Relaxed structures: Al2Cu

In Al2Cu, every Cu atom was replaced by Rh, Ir or Pt. Each began in the structure of Al2Cu, and the atoms and the lattice relaxed within its symmetry.

Al2Cu (P4/mmm), unstable to distortion according to a learned potential, relaxed in r2SCAN (VASP):
{"group": "P4/mmm", "cell": {"a": 4.087, "c": 2.848}, "sites": [["Al", "2e", 0, 0.5, 0.5], ["Cu", "1a", 0, 0, 0]]}

Al2Cu (P4/mmm), unstable to distortion according to a learned potential, relaxed in WC (GPAW):
{"group": "P4/mmm", "cell": {"a": 4.092, "c": 2.859}, "sites": [["Al", "2e", 0, 0.5, 0.5], ["Cu", "1a", 0, 0, 0]]}

Al2Cu (P4/mmm), unstable to distortion according to a learned potential, relaxed in vdW-DF-C09 (SIESTA):
{"group": "P4/mmm", "cell": {"a": 4.12, "c": 2.876}, "sites": [["Al", "2e", 0, 0.5, 0.5], ["Cu", "1a", 0, 0, 0]]}

Al2Rh (P4/mmm), relaxed in WC (GPAW):
{"group": "P4/mmm", "cell": {"a": 4.242, "c": 2.789}, "sites": [["Al", "2e", 0, 0.5, 0.5], ["Rh", "1a", 0, 0, 0]]}

Al2Rh (P4/mmm), relaxed in vdW-DF-C09 (SIESTA):
{"group": "P4/mmm", "cell": {"a": 4.264, "c": 2.798}, "sites": [["Al", "2e", 0, 0.5, 0.5], ["Rh", "1a", 0, 0, 0]]}

Al2Ir (P4/mmm), relaxed in r2SCAN (VASP):
{"group": "P4/mmm", "cell": {"a": 4.259, "c": 2.799}, "sites": [["Al", "2e", 0, 0.5, 0.5], ["Ir", "1a", 0, 0, 0]]}

Al2Ir (P4/mmm), relaxed in WC (GPAW):
{"group": "P4/mmm", "cell": {"a": 4.263, "c": 2.799}, "sites": [["Al", "2e", 0, 0.5, 0.5], ["Ir", "1a", 0, 0, 0]]}

Al2Ir (P4/mmm), relaxed in vdW-DF-C09 (SIESTA):
{"group": "P4/mmm", "cell": {"a": 4.286, "c": 2.81}, "sites": [["Al", "2e", 0, 0.5, 0.5], ["Ir", "1a", 0, 0, 0]]}

Al2Pt (P4/mmm), unstable to distortion according to a learned potential, relaxed in r2SCAN (VASP):
{"group": "P4/mmm", "cell": {"a": 4.178, "c": 2.997}, "sites": [["Al", "2e", 0, 0.5, 0.5], ["Pt", "1a", 0, 0, 0]]}

Al2Pt (P4/mmm), unstable to distortion according to a learned potential, relaxed in PBE (Quantum ESPRESSO):
{"group": "P4/mmm", "cell": {"a": 4.198, "c": 3.031}, "sites": [["Al", "2e", 0, 0.5, 0.5], ["Pt", "1a", 0, 0, 0]]}

Al2Pt (P4/mmm), unstable to distortion according to a learned potential, relaxed in WC (GPAW):
{"group": "P4/mmm", "cell": {"a": 4.184, "c": 3.002}, "sites": [["Al", "2e", 0, 0.5, 0.5], ["Pt", "1a", 0, 0, 0]]}

Al2Pt (P4/mmm), unstable to distortion according to a learned potential, relaxed in vdW-DF-C09 (SIESTA):
{"group": "P4/mmm", "cell": {"a": 4.207, "c": 3.022}, "sites": [["Al", "2e", 0, 0.5, 0.5], ["Pt", "1a", 0, 0, 0]]}

Al2Rh (P4/mmm), held on the lattice of Al2Cu, relaxed in r2SCAN (VASP):
{"group": "P4/mmm", "cell": {"a": 4.087, "c": 2.849}, "sites": [["Al", "2e", 0, 0.5, 0.5], ["Rh", "1a", 0, 0, 0]]}

Al2Rh (P4/mmm), held on the lattice of Al2Cu, relaxed in PBE (Quantum ESPRESSO):
{"group": "P4/mmm", "cell": {"a": 4.117, "c": 2.878}, "sites": [["Al", "2e", 0, 0.5, 0.5], ["Rh", "1a", 0, 0, 0]]}

Al2Rh (P4/mmm), held on the lattice of Al2Cu, relaxed in WC (GPAW):
{"group": "P4/mmm", "cell": {"a": 4.093, "c": 2.859}, "sites": [["Al", "2e", 0, 0.5, 0.5], ["Rh", "1a", 0, 0, 0]]}

Al2Rh (P4/mmm), held on the lattice of Al2Cu, relaxed in vdW-DF-C09 (SIESTA):
{"group": "P4/mmm", "cell": {"a": 4.12, "c": 2.876}, "sites": [["Al", "2e", 0, 0.5, 0.5], ["Rh", "1a", 0, 0, 0]]}
